Relaxed structures: ZrMoSi4

Biaxial strain was applied to ZrMoSi4 in the (010) plane. Positive strain is tensile. Indices refer to the conventional cell of the ordered crystal (P2). On the hexagonal axes of the simpler crystal in which Zr and Mo aren't told apart, (010) is of the type {0001}. The atoms and the rest of the lattice relaxed, so that the only stress is the imposed one.

ZrMoSi4 (P2), relaxed in r2SCAN (VASP):
{"group": "P2", "cell": {"a": 4.816, "b": 6.623, "c": 8.379, "beta": 90.82}, "sites": [["Mo", "1b", 0, 0.6682, 0.5], ["Mo", "2e", 0.2581, 0.0017, 0.2511], ["Si", "2e", 0.0041, 0.6776, 0.1662], ["Si", "2e", 0.2299, 0.3221, 0.0798], ["Si", "2e", 0.2427, 0.998, 0.9185], ["Si", "2e", 0.2555, 0.996, 0.5752], ["Si", "2e", 0.2658, 0.3336, 0.4234], ["Si", "2e", 0.4916, 0.6722, 0.3445], ["Zr", "1c", 0.5, 0.6613, 0], ["Zr", "2e", 0.2547, 0.334, 0.7492]]}

ZrMoSi4 (P2), relaxed in PBEsol (GPAW):
{"group": "P2", "cell": {"a": 4.789, "b": 6.613, "c": 8.333, "beta": 90.67}, "sites": [["Mo", "1b", 0, 0.668, 0.5], ["Mo", "2e", 0.2577, 0.0014, 0.2512], ["Si", "2e", 0.0037, 0.6765, 0.1664], ["Si", "2e", 0.233, 0.3227, 0.0806], ["Si", "2e", 0.2442, 0.9981, 0.9178], ["Si", "2e", 0.2542, 0.9964, 0.5765], ["Si", "2e", 0.2636, 0.3337, 0.4226], ["Si", "2e", 0.4933, 0.672, 0.3432], ["Zr", "1c", 0.5, 0.6616, 0], ["Zr", "2e", 0.254, 0.3343, 0.7492]]}

ZrMoSi4 (P2), -0.8% biaxial strain in the (010) plane, relaxed in r2SCAN (VASP):
{"group": "P2", "cell": {"a": 4.778, "b": 6.642, "c": 8.314, "beta": 90.83}, "sites": [["Mo", "1b", 0, 0.6683, 0.5], ["Mo", "2e", 0.258, 0.0015, 0.2511], ["Si", "2e", 0.0037, 0.6775, 0.1665], ["Si", "2e", 0.2309, 0.3217, 0.0798], ["Si", "2e", 0.2429, 0.998, 0.9183], ["Si", "2e", 0.2552, 0.9963, 0.5757], ["Si", "2e", 0.2652, 0.3338, 0.4232], ["Si", "2e", 0.4924, 0.6722, 0.3444], ["Zr", "1c", 0.5, 0.6613, 0], ["Zr", "2e", 0.2543, 0.3341, 0.7492]]}

ZrMoSi4 (P2), -0.8% biaxial strain in the (010) plane, relaxed in PBEsol (GPAW):
{"group": "P2", "cell": {"a": 4.75, "b": 6.634, "c": 8.266, "beta": 90.67}, "sites": [["Mo", "1b", 0, 0.6682, 0.5], ["Mo", "2e", 0.2576, 0.0013, 0.2512], ["Si", "2e", 0.0033, 0.6765, 0.1667], ["Si", "2e", 0.2339, 0.3223, 0.0805], ["Si", "2e", 0.2443, 0.9981, 0.9177], ["Si", "2e", 0.254, 0.9966, 0.5769], ["Si", "2e", 0.2631, 0.334, 0.4224], ["Si", "2e", 0.494, 0.672, 0.3432], ["Zr", "1c", 0.5, 0.6616, 0], ["Zr", "2e", 0.2537, 0.3343, 0.7493]]}

ZrMoSi4 (P2), +0.8% biaxial strain in the (010) plane, relaxed in r2SCAN (VASP):
{"group": "P2", "cell": {"a": 4.855, "b": 6.604, "c": 8.448, "beta": 90.83}, "sites": [["Mo", "1b", 0, 0.6681, 0.5], ["Mo", "2e", 0.2581, 0.0018, 0.2511], ["Si", "2e", 0.0045, 0.6776, 0.1659], ["Si", "2e", 0.2287, 0.3225, 0.0798], ["Si", "2e", 0.2426, 0.998, 0.9185], ["Si", "2e", 0.2557, 0.9957, 0.5746], ["Si", "2e", 0.2663, 0.3335, 0.4236], ["Si", "2e", 0.4906, 0.6723, 0.3446], ["Zr", "1c", 0.5, 0.6613, 0], ["Zr", "2e", 0.255, 0.3339, 0.7491]]}

ZrMoSi4 (P2), +0.8% biaxial strain in the (010) plane, relaxed in PBEsol (GPAW):
{"group": "P2", "cell": {"a": 4.827, "b": 6.594, "c": 8.399, "beta": 90.67}, "sites": [["Mo", "1b", 0, 0.6679, 0.5], ["Mo", "2e", 0.2577, 0.0015, 0.2513], ["Si", "2e", 0.0041, 0.6766, 0.1661], ["Si", "2e", 0.2321, 0.323, 0.0806], ["Si", "2e", 0.2442, 0.9982, 0.9178], ["Si", "2e", 0.2543, 0.9961, 0.5761], ["Si", "2e", 0.264, 0.3336, 0.4228], ["Si", "2e", 0.4924, 0.6721, 0.3432], ["Zr", "1c", 0.5, 0.6615, 0], ["Zr", "2e", 0.2543, 0.3342, 0.7491]]}

ZrMoSi4 (P2), +1.6% biaxial strain in the (010) plane, relaxed in r2SCAN (VASP):
{"group": "P2", "cell": {"a": 4.893, "b": 6.585, "c": 8.515, "beta": 90.83}, "sites": [["Mo", "1b", 0, 0.6679, 0.5], ["Mo", "2e", 0.2581, 0.0019, 0.2511], ["Si", "2e", 0.0049, 0.6776, 0.1656], ["Si", "2e", 0.2276, 0.3228, 0.0798], ["Si", "2e", 0.2425, 0.998, 0.9186], ["Si", "2e", 0.256, 0.9954, 0.574], ["Si", "2e", 0.2668, 0.3334, 0.4238], ["Si", "2e", 0.4896, 0.6724, 0.3446], ["Zr", "1c", 0.5, 0.6613, 0], ["Zr", "2e", 0.2554, 0.3338, 0.7489]]}

ZrMoSi4 (P2), +1.6% biaxial strain in the (010) plane, relaxed in PBEsol (GPAW):
{"group": "P2", "cell": {"a": 4.865, "b": 6.576, "c": 8.466, "beta": 90.67}, "sites": [["Mo", "1b", 0, 0.6677, 0.5], ["Mo", "2e", 0.2577, 0.0017, 0.2513], ["Si", "2e", 0.0045, 0.6767, 0.1659], ["Si", "2e", 0.2311, 0.3232, 0.0807], ["Si", "2e", 0.2442, 0.9981, 0.9178], ["Si", "2e", 0.2543, 0.9959, 0.5756], ["Si", "2e", 0.2644, 0.3335, 0.423], ["Si", "2e", 0.4915, 0.6722, 0.3432], ["Zr", "1c", 0.5, 0.6615, 0], ["Zr", "2e", 0.2546, 0.3341, 0.749]]}

ZrMoSi4 (P2), +1.6% biaxial strain in the (010) plane, other dimensions held, relaxed in r2SCAN (VASP):
{"group": "P2", "cell": {"a": 4.893, "b": 6.622, "c": 8.515, "beta": 90.83}, "sites": [["Mo", "1b", 0, 0.6682, 0.5], ["Mo", "2e", 0.2584, 0.0019, 0.2512], ["Si", "2e", 0.0046, 0.678, 0.1661], ["Si", "2e", 0.2281, 0.3223, 0.0796], ["Si", "2e", 0.243, 0.9979, 0.9183], ["Si", "2e", 0.256, 0.9955, 0.5741], ["Si", "2e", 0.2668, 0.3334, 0.4238], ["Si", "2e", 0.49, 0.6724, 0.3446], ["Zr", "1c", 0.5, 0.6612, 0], ["Zr", "2e", 0.2552, 0.3338, 0.749]]}

ZrMoSi4 (P2), +1.6% biaxial strain in the (010) plane, other dimensions held, relaxed in PBEsol (GPAW):
{"group": "P2", "cell": {"a": 4.865, "b": 6.613, "c": 8.466, "beta": 90.67}, "sites": [["Mo", "1b", 0, 0.668, 0.5], ["Mo", "2e", 0.2579, 0.0016, 0.2513], ["Si", "2e", 0.0042, 0.677, 0.1663], ["Si", "2e", 0.2316, 0.3228, 0.0806], ["Si", "2e", 0.2445, 0.9981, 0.9177], ["Si", "2e", 0.2543, 0.9959, 0.5757], ["Si", "2e", 0.2644, 0.3335, 0.423], ["Si", "2e", 0.4919, 0.6723, 0.3432], ["Zr", "1c", 0.5, 0.6614, 0], ["Zr", "2e", 0.2545, 0.3342, 0.7491]]}
